Relaxed structures: Ga2PAs

In Ga2PAs, every As atom was replaced by N or Sb. Each began in the structure of Ga2PAs, and the atoms and the lattice relaxed within its symmetry.

Ga2PN (R3m), relaxed in PBE (Quantum ESPRESSO):
{"group": "R3m", "cell": {"a": 3.562, "c": 17.684}, "sites": [["Ga", "3a", 0, 0, 0.0125], ["Ga", "3a", 0, 0, 0.4895], ["N", "3a", 0, 0, 0.1243], ["P", "3a", 0, 0, 0.6237]]}

Ga2PSb (R3m), held on the lattice of Ga2PAs, relaxed in PBE (Quantum ESPRESSO):
{"group": "R3m", "cell": {"a": 3.98, "c": 19.506}, "sites": [["Ga", "3a", 0, 0, 0.008], ["Ga", "3a", 0, 0, 0.4916], ["P", "3a", 0, 0, 0.374], ["Sb", "3a", 0, 0, 0.8765]]}
